Relaxed structures: ThPd

Films of ThPd with (001) faces were cut to different thicknesses. Each has the bulk's composition, and bare surfaces. The in-plane lattice was held at the bulk's, and all atoms relaxed.

ThPd (Pnma), relaxed in r2SCAN:
{"group": "Pnma", "cell": {"a": 7.305, "b": 4.577, "c": 5.843}, "sites": [["Pd", "4c", 0.047, 0.25, 0.3514], ["Th", "4c", 0.1808, 0.25, 0.8612]]}

ThPd (Pnma), relaxed in PBEsol:
{"group": "Pnma", "cell": {"a": 7.197, "b": 4.522, "c": 5.786}, "sites": [["Pd", "4c", 0.0456, 0.25, 0.354], ["Th", "4c", 0.1791, 0.25, 0.8627]]}

The (001) surface of ThPd (Pnma), 5.8 Å film, relaxed in r2SCAN:
8
Lattice="7.3055 0 0 0 4.5736 0 0 0 17.5832" pbc="T T F"
Th 5.188 1.143 6.54
Pd 6.828 3.43 6.799
Th 2.229 3.43 8.141
Pd 0.367 1.143 8.435
Pd 4.019 1.143 9.149
Th 5.881 3.43 9.442
Pd 3.176 3.43 10.784
Th 1.535 1.143 11.044

The (001) surface of ThPd (Pnma), 5.8 Å film, relaxed in PBEsol:
8
Lattice="7.1975 0 0 0 4.5225 0 0 0 17.5832" pbc="T T F"
Th 5.006 1.131 6.721
Pd 6.677 3.392 6.838
Th 2.28 3.392 8.05
Pd 0.433 1.131 8.229
Pd 4.032 1.131 9.355
Th 5.879 3.392 9.534
Pd 3.078 3.392 10.745
Th 1.407 1.131 10.862

The (001) surface of ThPd (Pnma), 8.7 Å film, relaxed in r2SCAN:
12
Lattice="7.3055 0 0 0 4.5736 0 0 0 20.4763" pbc="T T F"
Th 5.212 1.143 6.601
Pd 6.902 3.43 6.774
Th 2.413 3.43 8.074
Pd 0.509 1.143 8.201
Pd 4.032 1.143 9.304
Th 5.966 3.43 9.462
Th 1.34 1.143 11.014
Pd 3.274 3.43 11.172
Pd 6.797 3.43 12.276
Th 4.893 1.143 12.403
Pd 0.403 1.143 13.703
Th 2.093 3.43 13.876

The (001) surface of ThPd (Pnma), 8.7 Å film, relaxed in PBEsol:
12
Lattice="7.1975 0 0 0 4.5225 0 0 0 20.4763" pbc="T T F"
Th 5.072 1.131 6.671
Pd 6.757 3.392 6.791
Th 2.373 3.392 8.085
Pd 0.487 1.131 8.161
Pd 3.968 1.131 9.354
Th 5.907 3.392 9.497
Th 1.29 1.131 10.98
Pd 3.23 3.392 11.122
Pd 6.71 3.392 12.315
Th 4.825 1.131 12.391
Pd 0.44 1.131 13.685
Th 2.125 3.392 13.805

The (001) surface of ThPd (Pnma), 11.6 Å film, relaxed in r2SCAN:
16
Lattice="7.3055 0 0 0 4.5736 0 0 0 23.3694" pbc="T T F"
Th 5.179 1.143 6.541
Pd 6.861 3.43 6.746
Th 2.322 3.43 8.073
Pd 0.43 1.143 8.236
Pd 3.947 1.143 9.17
Th 5.94 3.43 9.45
Th 1.299 1.143 11.045
Pd 3.244 3.43 10.984
Th 4.951 1.143 12.325
Pd 6.897 3.43 12.385
Th 2.287 3.43 13.92
Pd 0.294 1.143 14.2
Pd 4.083 1.143 15.133
Th 5.975 3.43 15.297
Pd 3.208 3.43 16.623
Th 1.526 1.143 16.829

The (001) surface of ThPd (Pnma), 11.6 Å film, relaxed in PBEsol:
16
Lattice="7.1975 0 0 0 4.5225 0 0 0 23.3694" pbc="T T F"
Th 5.065 1.131 6.629
Pd 6.748 3.392 6.784
Th 2.305 3.392 8.09
Pd 0.431 1.131 8.228
Pd 3.887 1.131 9.254
Th 5.878 3.392 9.489
Th 1.268 1.131 11.035
Pd 3.207 3.392 10.986
Th 4.867 1.131 12.335
Pd 6.806 3.392 12.383
Th 2.279 3.392 13.881
Pd 0.289 1.131 14.116
Pd 4.03 1.131 15.141
Th 5.904 3.392 15.28
Pd 3.15 3.392 16.586
Th 1.467 1.131 16.74
